Relaxed structures: VTe2

Sheets with different numbers of (0001) layers were taken from layered VTe2, stacked as in the bulk. Each sheet stands free in vacuum, and its atoms and in-plane lattice relaxed.

A sheet of VTe2 (P-3m1), 3 layers, spin-polarized, relaxed in PBE+D3(BJ) (GPAW):
9
Lattice="3.5409 0 0 -1.7704 3.0665 0 0 0 29.1072" pbc="T T F"
Te 1.77 1.022 6.374
V 0 0 8.125
Te 0 2.044 9.837
Te 1.77 1.022 12.835
V 0 0 14.554
Te 0 2.044 16.273
Te 1.77 1.022 19.27
V 0 0 20.982
Te 0 2.044 22.734

A sheet of VTe2 (P-3m1), 5 layers, spin-polarized, relaxed in PBE+D3(BJ) (GPAW):
15
Lattice="3.5501 0 0 -1.7751 3.0745 0 0 0 41.8093" pbc="T T F"
Te 1.775 1.025 6.358
V 0 0 8.107
Te 0 2.05 9.814
Te 1.775 1.025 12.799
V 0 0 14.515
Te 0 2.05 16.226
Te 1.775 1.025 19.192
V 0 0 20.905
Te 0 2.05 22.617
Te 1.775 1.025 25.583
V 0 0 27.295
Te 0 2.05 29.011
Te 1.775 1.025 31.995
V 0 0 33.702
Te 0 2.05 35.451
